Relaxed structures: Mg5ZnO6

Films of Mg5ZnO6 with (110) faces were cut to different thicknesses. Each has the bulk's composition, and bare surfaces. The in-plane lattice was held at the bulk's, and all atoms relaxed.

Mg5ZnO6 (P-4m2), relaxed in HSE06 (VASP):
{"group": "P-4m2", "cell": {"a": 5.583, "c": 5.574}, "sites": [["Mg", "1c", 0.5, 0.5, 0.5], ["Mg", "4j", 0, 0.2491, 0.7506], ["O", "1a", 0, 0, 0], ["O", "1d", 0, 0, 0.5], ["O", "4k", 0.2483, 0.5, 0.7466], ["Zn", "1b", 0.5, 0.5, 0]]}

The (110) surface of Mg5ZnO6 (P-4m2), 4.0 Å film, relaxed in HSE06 (VASP):
12
Lattice="5.5737 0 0 0 7.8962 0 0 0 14.9885" pbc="T T F"
O 1.414 1.019 6.546
O 4.159 6.877 6.546
Mg 1.391 2.797 6.777
Mg 4.182 5.099 6.777
Zn 0 0 7.494
Mg 2.787 0 7.494
O 0 3.948 7.494
O 2.787 3.948 7.494
Mg 4.182 2.797 8.212
Mg 1.391 5.099 8.212
O 4.159 1.019 8.443
O 1.414 6.877 8.443

The (110) surface of Mg5ZnO6 (P-4m2), 4.0 Å film, relaxed in PBEsol (VASP):
12
Lattice="5.5718 0 0 0 7.9092 0 0 0 14.9885" pbc="T T F"
O 1.406 1.004 6.531
O 4.166 6.905 6.531
Mg 1.389 2.793 6.777
Mg 4.183 5.116 6.777
Zn 0 0 7.494
Mg 2.786 0 7.494
O 0 3.955 7.494
O 2.786 3.955 7.494
Mg 4.183 2.793 8.211
Mg 1.389 5.116 8.211
O 4.166 1.004 8.458
O 1.406 6.905 8.458

The (110) surface of Mg5ZnO6 (P-4m2), 4.0 Å film, relaxed in r2SCAN (VASP):
12
Lattice="5.5636 0 0 0 7.8826 0 0 0 14.9885" pbc="T T F"
O 1.409 1.011 6.542
O 4.154 6.871 6.542
Mg 1.388 2.794 6.77
Mg 4.175 5.089 6.77
Zn 0 0 7.494
Mg 2.782 0 7.494
O 0 3.941 7.494
O 2.782 3.941 7.494
Mg 4.175 2.794 8.219
Mg 1.388 5.089 8.219
O 4.154 1.011 8.447
O 1.409 6.871 8.447

The (110) surface of Mg5ZnO6 (P-4m2), 7.9 Å film, relaxed in HSE06 (VASP):
24
Lattice="5.5737 0 0 0 7.8962 0 0 0 18.9431" pbc="T T F"
O 1.407 1.051 6.53
O 4.167 6.846 6.53
Mg 1.387 2.848 6.818
Mg 4.187 5.049 6.818
Zn 0 0 7.332
Mg 2.787 0 7.385
O 2.787 3.948 7.533
O 0 3.948 7.551
O 4.148 1.001 8.453
Mg 4.176 2.938 8.539
Mg 1.397 4.958 8.539
O 1.425 6.895 8.453
Mg 4.176 1.01 10.404
Mg 1.397 6.886 10.404
O 4.148 2.947 10.49
O 1.425 4.949 10.49
O 0 0 11.392
O 2.787 0 11.41
Zn 0 3.948 11.611
Mg 2.787 3.948 11.558
Mg 1.387 1.101 12.126
Mg 4.187 6.796 12.126
O 1.407 2.897 12.413
O 4.167 4.999 12.413

The (110) surface of Mg5ZnO6 (P-4m2), 7.9 Å film, relaxed in PBEsol (VASP):
24
Lattice="5.5718 0 0 0 7.9092 0 0 0 18.9431" pbc="T T F"
O 1.398 1.036 6.512
O 4.174 6.873 6.512
Mg 1.384 2.84 6.812
Mg 4.188 5.069 6.812
Zn 0 0 7.336
Mg 2.786 0 7.384
O 0 3.955 7.542
O 2.786 3.955 7.522
O 4.151 1.001 8.451
Mg 4.177 2.945 8.535
Mg 1.395 4.965 8.535
O 1.421 6.909 8.451
Mg 4.177 1.01 10.408
Mg 1.395 6.899 10.408
O 4.151 2.954 10.492
O 1.421 4.955 10.492
O 0 0 11.401
O 2.786 0 11.421
Zn 0 3.955 11.607
Mg 2.786 3.955 11.559
Mg 1.384 1.114 12.131
Mg 4.188 6.795 12.131
O 1.398 2.919 12.431
O 4.174 4.99 12.431

The (110) surface of Mg5ZnO6 (P-4m2), 7.9 Å film, relaxed in r2SCAN (VASP):
24
Lattice="5.5636 0 0 0 7.8826 0 0 0 18.9431" pbc="T T F"
O 1.401 1.044 6.527
O 4.162 6.838 6.527
Mg 1.383 2.842 6.818
Mg 4.181 5.04 6.818
Zn 0 0 7.338
Mg 2.782 0 7.386
O 2.782 3.941 7.538
O 0 3.941 7.558
O 4.141 0.998 8.452
Mg 4.169 2.935 8.542
Mg 1.395 4.948 8.542
O 1.423 6.884 8.452
Mg 4.169 1.007 10.401
Mg 1.395 6.876 10.401
O 4.141 2.943 10.491
O 1.423 4.939 10.491
O 0 0 11.385
O 2.782 0 11.406
Zn 0 3.941 11.605
Mg 2.782 3.941 11.557
Mg 1.383 1.099 12.125
Mg 4.181 6.784 12.125
O 1.401 2.897 12.416
O 4.162 4.985 12.416

The (110) surface of Mg5ZnO6 (P-4m2), 11.9 Å film, relaxed in HSE06 (VASP):
36
Lattice="5.5737 0 0 0 7.8962 0 0 0 22.8977" pbc="T T F"
O 1.408 1.05 6.533
O 4.166 6.846 6.533
Mg 1.389 2.846 6.818
Mg 4.185 5.05 6.818
Zn 0 0 7.346
Mg 2.787 0 7.395
O 0 3.948 7.545
O 2.787 3.948 7.537
O 4.151 0.984 8.466
Mg 4.181 2.907 8.512
Mg 1.393 4.99 8.512
O 1.423 6.912 8.466
Mg 4.182 0.951 10.438
Mg 1.392 6.946 10.438
O 4.162 2.943 10.462
O 1.412 4.954 10.462
O 0 0 11.449
O 2.787 0 11.449
Zn 0 3.948 11.449
Mg 2.787 3.948 11.449
O 1.412 2.943 12.435
O 4.162 4.954 12.435
Mg 1.392 0.951 12.46
Mg 4.182 6.946 12.46
O 1.423 0.984 14.431
Mg 1.393 2.907 14.386
Mg 4.181 4.99 14.386
O 4.151 6.912 14.431
O 0 3.948 15.352
O 2.787 3.948 15.361
Mg 2.787 0 15.503
Zn 0 0 15.551
Mg 4.185 2.846 16.08
Mg 1.389 5.05 16.08
O 4.166 1.05 16.365
O 1.408 6.846 16.365

The (110) surface of Mg5ZnO6 (P-4m2), 11.9 Å film, relaxed in PBEsol (VASP):
36
Lattice="5.5718 0 0 0 7.9092 0 0 0 22.8977" pbc="T T F"
O 1.399 1.036 6.512
O 4.173 6.874 6.512
Mg 1.387 2.839 6.809
Mg 4.185 5.07 6.809
Zn 0 0 7.347
Mg 2.786 0 7.39
O 0 3.955 7.532
O 2.786 3.955 7.526
O 4.153 0.984 8.461
Mg 4.183 2.914 8.504
Mg 1.388 4.995 8.504
O 1.419 6.925 8.461
Mg 4.183 0.953 10.436
Mg 1.389 6.956 10.436
O 4.167 2.949 10.461
O 1.405 4.96 10.461
O 0 0 11.449
O 2.786 0 11.449
Zn 0 3.955 11.449
Mg 2.786 3.955 11.449
O 1.405 2.949 12.437
O 4.167 4.96 12.437
Mg 1.389 0.953 12.461
Mg 4.183 6.956 12.461
O 1.419 0.984 14.436
Mg 1.388 2.914 14.394
Mg 4.183 4.995 14.394
O 4.153 6.925 14.436
O 0 3.955 15.366
O 2.786 3.955 15.372
Mg 2.786 0 15.507
Zn 0 0 15.551
Mg 4.185 2.839 16.089
Mg 1.387 5.07 16.089
O 4.173 1.036 16.385
O 1.399 6.874 16.385

The (110) surface of Mg5ZnO6 (P-4m2), 11.9 Å film, relaxed in r2SCAN (VASP):
36
Lattice="5.5636 0 0 0 7.8826 0 0 0 22.8977" pbc="T T F"
O 1.403 1.043 6.532
O 4.161 6.84 6.532
Mg 1.386 2.84 6.818
Mg 4.178 5.042 6.818
Zn 0 0 7.355
Mg 2.782 0 7.4
O 0 3.941 7.55
O 2.782 3.941 7.541
O 4.143 0.98 8.47
Mg 4.174 2.903 8.514
Mg 1.389 4.979 8.514
O 1.42 6.902 8.47
Mg 4.175 0.949 10.439
Mg 1.389 6.934 10.439
O 4.155 2.938 10.463
O 1.408 4.945 10.463
O 0 0 11.449
O 2.782 0 11.449
Zn 0 3.941 11.449
Mg 2.782 3.941 11.449
O 1.408 2.938 12.435
O 4.155 4.945 12.435
Mg 1.389 0.949 12.459
Mg 4.175 6.934 12.459
O 1.42 0.98 14.428
Mg 1.389 2.903 14.384
Mg 4.174 4.979 14.384
O 4.143 6.902 14.428
O 0 3.941 15.348
O 2.782 3.941 15.356
Zn 0 0 15.543
Mg 2.782 0 15.498
Mg 4.178 2.84 16.079
Mg 1.386 5.042 16.079
O 4.161 1.043 16.366
O 1.403 6.84 16.366
